Relaxed structures: Ti5Al2C3

Biaxial strain was applied to Ti5Al2C3 in the (11-20) plane. Positive strain is tensile. The atoms and the rest of the lattice relaxed, so that the only stress is the imposed one.

Ti5Al2C3 (R-3m), -2% biaxial strain in the (11-20) plane, relaxed in r2SCAN:
{"group": "C2/m", "cell": {"a": 5.2, "b": 3.091, "c": 15.945, "beta": 96.24}, "sites": [["Al", "4i", 0.1027, 0, 0.2887], ["C", "2d", 0, 0.5, 0.5], ["C", "4i", 0.1397, 0.5, 0.9193], ["Ti", "2a", 0, 0, 0], ["Ti", "4i", 0.1899, 0, 0.5718], ["Ti", "4i", 0.2176, 0.5, 0.1482]]}

Ti5Al2C3 (R-3m), -2% biaxial strain in the (11-20) plane, relaxed in PBEsol:
{"group": "C2/m", "cell": {"a": 5.169, "b": 3.074, "c": 15.844, "beta": 96.24}, "sites": [["Al", "4i", 0.1032, 0, 0.2886], ["C", "2d", 0, 0.5, 0.5], ["C", "4i", 0.1395, 0.5, 0.9196], ["Ti", "2a", 0, 0, 0], ["Ti", "4i", 0.1895, 0, 0.5717], ["Ti", "4i", 0.2181, 0.5, 0.1479]]}

Ti5Al2C3 (R-3m), -1% biaxial strain in the (11-20) plane, relaxed in r2SCAN:
{"group": "C2/m", "cell": {"a": 5.253, "b": 3.077, "c": 16.108, "beta": 96.24}, "sites": [["Al", "4i", 0.0991, 0, 0.2886], ["C", "2d", 0, 0.5, 0.5], ["C", "4i", 0.1399, 0.5, 0.9196], ["Ti", "2a", 0, 0, 0], ["Ti", "4i", 0.1901, 0, 0.5713], ["Ti", "4i", 0.2164, 0.5, 0.1474]]}

Ti5Al2C3 (R-3m), -1% biaxial strain in the (11-20) plane, relaxed in PBEsol:
{"group": "C2/m", "cell": {"a": 5.222, "b": 3.059, "c": 16.006, "beta": 96.24}, "sites": [["Al", "4i", 0.0993, 0, 0.2884], ["C", "2d", 0, 0.5, 0.5], ["C", "4i", 0.1399, 0.5, 0.9199], ["Ti", "2a", 0, 0, 0], ["Ti", "4i", 0.1899, 0, 0.5712], ["Ti", "4i", 0.2166, 0.5, 0.147]]}

Ti5Al2C3 (R-3m), +1% biaxial strain in the (11-20) plane, relaxed in r2SCAN:
{"group": "C2/m", "cell": {"a": 5.359, "b": 3.052, "c": 16.433, "beta": 96.24}, "sites": [["Al", "4i", 0.0938, 0, 0.2883], ["C", "2d", 0, 0.5, 0.5], ["C", "4i", 0.1399, 0.5, 0.9203], ["Ti", "2a", 0, 0, 0], ["Ti", "4i", 0.1903, 0, 0.5703], ["Ti", "4i", 0.2149, 0.5, 0.1456]]}

Ti5Al2C3 (R-3m), +1% biaxial strain in the (11-20) plane, relaxed in PBEsol:
{"group": "C2/m", "cell": {"a": 5.328, "b": 3.033, "c": 16.329, "beta": 96.24}, "sites": [["Al", "4i", 0.0935, 0, 0.2881], ["C", "2d", 0, 0.5, 0.5], ["C", "4i", 0.1402, 0.5, 0.9207], ["Ti", "2a", 0, 0, 0], ["Ti", "4i", 0.1904, 0, 0.5701], ["Ti", "4i", 0.2144, 0.5, 0.1452]]}

Ti5Al2C3 (R-3m), +2% biaxial strain in the (11-20) plane, relaxed in r2SCAN:
{"group": "C2/m", "cell": {"a": 5.412, "b": 3.041, "c": 16.596, "beta": 96.24}, "sites": [["Al", "4i", 0.0921, 0, 0.2881], ["C", "2d", 0, 0.5, 0.5], ["C", "4i", 0.1398, 0.5, 0.9206], ["Ti", "2a", 0, 0, 0], ["Ti", "4i", 0.1901, 0, 0.5697], ["Ti", "4i", 0.2145, 0.5, 0.1447]]}

Ti5Al2C3 (R-3m), +2% biaxial strain in the (11-20) plane, relaxed in PBEsol:
{"group": "C2/m", "cell": {"a": 5.38, "b": 3.022, "c": 16.491, "beta": 96.24}, "sites": [["Al", "4i", 0.0915, 0, 0.2879], ["C", "2d", 0, 0.5, 0.5], ["C", "4i", 0.1402, 0.5, 0.921], ["Ti", "2a", 0, 0, 0], ["Ti", "4i", 0.1904, 0, 0.5696], ["Ti", "4i", 0.2137, 0.5, 0.1443]]}

Ti5Al2C3 (R-3m), +2% biaxial strain in the (11-20) plane, other dimensions held, relaxed in r2SCAN:
{"group": "C2/m", "cell": {"a": 5.412, "b": 3.064, "c": 16.596, "beta": 96.24}, "sites": [["Al", "4i", 0.0932, 0, 0.2881], ["C", "2d", 0, 0.5, 0.5], ["C", "4i", 0.1399, 0.5, 0.9207], ["Ti", "2a", 0, 0, 0], ["Ti", "4i", 0.19, 0, 0.5696], ["Ti", "4i", 0.2146, 0.5, 0.1444]]}

Ti5Al2C3 (R-3m), +2% biaxial strain in the (11-20) plane, other dimensions held, relaxed in PBEsol:
{"group": "C2/m", "cell": {"a": 5.38, "b": 3.045, "c": 16.491, "beta": 96.24}, "sites": [["Al", "4i", 0.0928, 0, 0.2879], ["C", "2d", 0, 0.5, 0.5], ["C", "4i", 0.1402, 0.5, 0.9211], ["Ti", "2a", 0, 0, 0], ["Ti", "4i", 0.1902, 0, 0.5695], ["Ti", "4i", 0.2139, 0.5, 0.144]]}
